Relaxed structures: YSc2Al2N5

The amount of C in YSc2Al2N5 was varied, by putting it in place of one N atom (site 2 of 5) in cells of 30 and 10 atoms. In each cell the atoms and the lattice relaxed.

YSc2Al2N5 (R3m), relaxed in LDA (CP2K):
{"group": "R3m", "cell": {"a": 3.093, "c": 37.507}, "sites": [["Al", "3a", 0, 0, 0.0019], ["Al", "3a", 0, 0, 0.7965], ["N", "3a", 0, 0, 0.0999], ["N", "3a", 0, 0, 0.3054], ["N", "3a", 0, 0, 0.4924], ["N", "3a", 0, 0, 0.6982], ["N", "3a", 0, 0, 0.9037], ["Sc", "3a", 0, 0, 0.3992], ["Sc", "3a", 0, 0, 0.6048], ["Y", "3a", 0, 0, 0.198]]}

C substituting for N (site 2 of 5) in YSc2Al2N5 (R3m), 6.67% C, relaxed in PBE (VASP):
30
Lattice="0 -5.4605 0.001 -4.7287 -2.7302 0.0005 0 1.8225 -12.7899" pbc="T T T"
N 0 0.002 -11.75
N -3.152 -5.459 -11.749
N -1.576 -2.728 -11.75
Sc -1.562 -4.557 -10.421
Sc -3.152 -1.803 -10.421
Sc -0.014 -1.826 -10.421
C -3.152 -3.639 -9.075
N 0 -3.639 -9.098
N -1.577 -0.909 -9.099
Y -3.152 -5.477 -7.583
Y -1.561 -2.72 -7.584
Y -0.016 0.01 -7.584
N -4.726 -4.547 -6.076
N -1.579 -4.547 -6.076
N -3.152 -1.822 -6.076
Al -3.152 -3.639 -4.984
Al -0.001 -3.64 -4.975
Al -1.576 -0.91 -4.975
N -3.152 -5.461 -3.828
N -1.575 -2.729 -3.829
N -0.001 0.001 -3.829
Sc -4.728 -4.55 -2.528
Sc -1.577 -4.55 -2.528
Sc -3.152 -1.82 -2.528
N -3.152 -3.639 -1.213
N -0.001 -3.64 -1.213
N -1.575 -0.91 -1.214
Al -3.152 -5.461 -0.071
Al -1.576 -2.73 -0.083
Al -0.001 0.001 -0.083

C substituting for N (site 2 of 5) in YSc2Al2N5 (R3m), 6.67% C, relaxed in LDA (CP2K):
30
Lattice="0 -5.3611 0.0002 -4.6438 -2.6805 0.0001 0 1.7874 -12.5662" pbc="T T T"
N -3.096 -5.36 -11.541
N -4.643 -2.681 -11.541
N -1.548 -2.681 -11.541
Sc -1.532 -4.476 -10.248
Sc -3.096 -1.768 -10.248
Sc -0.016 -1.796 -10.248
N 0 -3.574 -8.951
N -1.548 -0.893 -8.951
C -3.096 -3.574 -8.922
Y -3.096 -5.382 -7.451
Y -1.53 -2.67 -7.451
Y -0.018 0.011 -7.451
N -4.64 -4.465 -5.967
N -1.551 -4.465 -5.967
N -3.096 -1.791 -5.967
Al -3.096 -3.574 -4.893
Al 0 -3.575 -4.883
Al -1.547 -0.894 -4.883
N -3.096 -5.362 -3.753
N -1.547 -2.68 -3.753
N -0.001 0.001 -3.753
Sc -4.643 -4.468 -2.483
Sc -1.549 -4.468 -2.483
Sc -3.096 -1.787 -2.483
N -3.096 -3.573 -1.196
N -0.001 -3.575 -1.196
N -1.547 -0.894 -1.196
Al -3.096 -5.361 -0.073
Al -1.547 -2.68 -0.085
Al -0.001 0.001 -0.085

C substituting for N (site 2 of 5) in YSc2Al2N5 (R3m), 20% C, relaxed in PBE (VASP):
10
Lattice="-1.5724 -2.7236 0 1.5724 -2.7236 0 1.5724 0.9079 13.0311" pbc="T T T"
N 0 -1.816 1.004
Sc 0 -3.631 2.316
C 1.572 -2.724 3.772
Y 0 -1.816 5.398
N 1.572 -0.908 6.898
Al 1.572 -2.724 8.004
N 0 -1.816 9.15
Sc 1.572 -0.908 10.453
N 1.572 -2.724 11.774
Al 0 -1.816 12.902

C substituting for N (site 2 of 5) in YSc2Al2N5 (R3m), 20% C, relaxed in LDA (CP2K):
10
Lattice="-1.5437 -2.6737 0 1.5437 -2.6737 0 1.5437 0.8912 12.8039" pbc="T T T"
N 0 -1.782 0.989
Sc 0 -3.565 2.268
C 1.544 -2.674 3.697
Y 0 -1.782 5.304
N 1.544 -0.891 6.781
Al 1.544 -2.674 7.87
N 0 -1.782 9
Sc 1.544 -0.891 10.273
N 1.544 -2.674 11.565
Al 0 -1.782 12.675
